Relaxed structures: Ba2SrTi3O9

In Ba2SrTi3O9, one Ba atom in 4 was replaced by K, Ca or Y. All runs used one cell of 30 atoms, in which the atoms and the lattice relaxed.

K substituting for Ba in Ba2SrTi3O9 (Cm), 1 in 4, relaxed in PBEsol (VASP):
30
Lattice="5.5844 -0.0297 3.9421 -5.6027 0.0302 3.9228 2.8413 -8.3945 0.0045" pbc="T T T"
Sr 0.001 -0.015 0.011
O 1.401 -7.01 2.02
O 4.133 -7.026 1.99
Ti 2.85 -5.672 1.964
O -1.443 -4.164 2.01
O 1.356 -4.15 2.012
O 4.151 -4.194 1.985
Ti 0.032 -2.834 1.967
O 1.319 -1.361 2.004
O -1.448 -1.333 1.996
Ti -2.773 0.002 1.955
Ti 2.824 -0.025 1.992
Ba 0.009 -5.599 3.949
Ba -2.819 -2.792 3.946
Sr 0.014 -0.025 3.943
O -0.04 -8.368 3.967
O -2.808 -5.607 3.965
O 2.751 -5.634 3.975
K 5.605 -5.629 3.957
Ba 2.798 -2.83 3.955
O -0.05 -2.723 3.964
O 5.545 -2.727 3.972
O 2.723 -0.022 3.97
O 1.392 -7.008 5.917
Ti 2.847 -5.669 5.894
O 1.347 -4.149 5.912
Ti 0.021 -2.837 5.922
O 1.311 -1.359 5.928
O -1.457 -1.332 5.923
O 4.125 -7.026 5.951

Ca substituting for Ba in Ba2SrTi3O9 (Cm), 1 in 4, relaxed in PBEsol (VASP):
30
Lattice="5.5931 0.0496 3.921 -5.6093 -0.0497 3.8986 2.7268 -8.3429 0.0055" pbc="T T T"
Sr 2.739 -8.297 0.028
Ti -0.046 -8.301 1.949
O 1.2 -6.946 1.852
O 1.29 -4.195 1.948
O -1.455 -1.385 1.938
O 1.296 -1.401 1.944
Ti 5.555 -8.251 2.016
O 3.986 -7.027 1.951
Ti 2.804 -5.55 2.001
O 4.114 -4.233 2.045
Ti 0.017 -2.733 1.962
O -0.085 -8.344 3.933
Sr 2.742 -8.328 3.937
O 2.62 -5.68 3.938
O -2.947 -5.609 3.927
Ba -0.072 -5.564 3.932
Ca 5.813 -5.342 3.944
Ba -2.816 -2.781 3.927
O -0.095 -2.772 3.933
Ba 2.765 -2.763 3.938
O 5.516 -2.808 3.944
O 2.626 -0.01 3.938
O 4.106 -4.233 5.837
O 3.978 -7.027 5.93
Ti 2.796 -5.55 5.874
O 1.282 -4.195 5.923
Ti 0.009 -2.733 5.902
O -1.463 -1.385 5.922
O 1.288 -1.401 5.926
O 1.191 -6.946 6.018

Y substituting for Ba in Ba2SrTi3O9 (Cm), 1 in 4, relaxed in PBEsol (VASP):
30
Lattice="5.5765 0.0252 3.9253 -5.5924 -0.0252 3.9023 2.7545 -8.3415 0.0054" pbc="T T T"
O 1.145 -6.837 1.72
O 3.955 -7.069 1.926
O 1.337 -4.195 1.915
O -1.395 -1.353 1.918
O 1.35 -1.409 1.915
Ti 5.501 -8.285 2.021
Ti 2.786 -5.586 2.019
Ti -0.006 -2.731 1.966
O 4.196 -4.289 2.13
O 0.053 -8.285 3.936
O 2.609 -5.737 3.942
Ba -0.077 -5.571 3.936
O -2.901 -5.507 3.93
Y 5.919 -5.273 3.948
O 5.568 -2.882 3.948
O -0.054 -2.767 3.936
Ba 2.758 -2.782 3.942
Ba -2.777 -2.734 3.931
Sr -0.004 -0.025 3.936
O 2.59 -0.041 3.942
Sr 8.266 -8.285 3.953
O 4.189 -4.289 5.761
Ti 5.493 -8.284 5.874
Ti 2.779 -5.585 5.865
Ti -0.014 -2.731 5.907
O -1.403 -1.353 5.949
O 3.947 -7.069 5.962
O 1.328 -4.195 5.962
O 1.342 -1.409 5.963
O 1.136 -6.837 6.157
